Crystal record: Ru2IrCo3 (P3m1)

The starting structure is that of Co (Fm-3m), with 1/3 of the Co replaced by Ru and 1/6 of the Co replaced by Ir in one ordered arrangement.

We optimised the atoms and lattice with plane-wave PBEsol in VASP, keeping the symmetry. We then ran r2SCAN (VASP) on the result. For comparison we relaxed it with the machine-learned potential PET-OMat-S.

Computing times, on virtual CPUs of a shared Intel Xeon server
Method | k-points | One run
PBEsol (VASP) | 16×16×3 | 3.8 min on 2 CPUs
r2SCAN (VASP) | 16×16×3 | 11 min on 4 CPUs
PET-OMat-S | n/a | under 1 s on 1 CPU
One run is the wall time to compute the 6-atom cell from scratch, at fixed geometry with those k-points, plus any analysis of its bands, orbitals and charges, which differs between methods.

The spins were started parallel, and another order may lie lower.

data_Ru2IrCo3
_symmetry_space_group_name_H-M 'P3m1'
_symmetry_Int_Tables_number 156
_cell_length_a 2.606
_cell_length_b 2.606
_cell_length_c 12.403
_cell_angle_alpha 90
_cell_angle_beta 90
_cell_angle_gamma 120
loop_
_atom_site_label
_atom_site_fract_x
_atom_site_fract_y
_atom_site_fract_z
Co1 0 0 0.0099
Co2 0.3333 0.6667 0.1631
Co3 0 0 0.496
Ru1 0.6667 0.3333 0.3308
Ru2 0.3333 0.6667 0.6607
Ir1 0.6667 0.3333 0.8396

Formation energy (eV/atom): PBEsol gives 0.147, PET-OMat-S gives 0.143
Spin moment per atom (μB): PBEsol gives 0.63, r2SCAN gives 1.04
Volume per atom (Å³): PBEsol gives 12.16, PET-OMat-S gives 12.69
Bulk modulus (GPa): PET-OMat-S gives 225

It has no band gap in PBEsol, and the states at the Fermi level are mainly Co d and Ru d. LDA in the program GPAW has no result, as it didn't converge within the allowed steps. Local-orbital PBEsol in the program CP2K has no result, as it didn't converge within the allowed steps.

At 0 K, PET-OMat-S finds no imaginary vibration at the zone centre. In PBEsol it is unstable against its elements.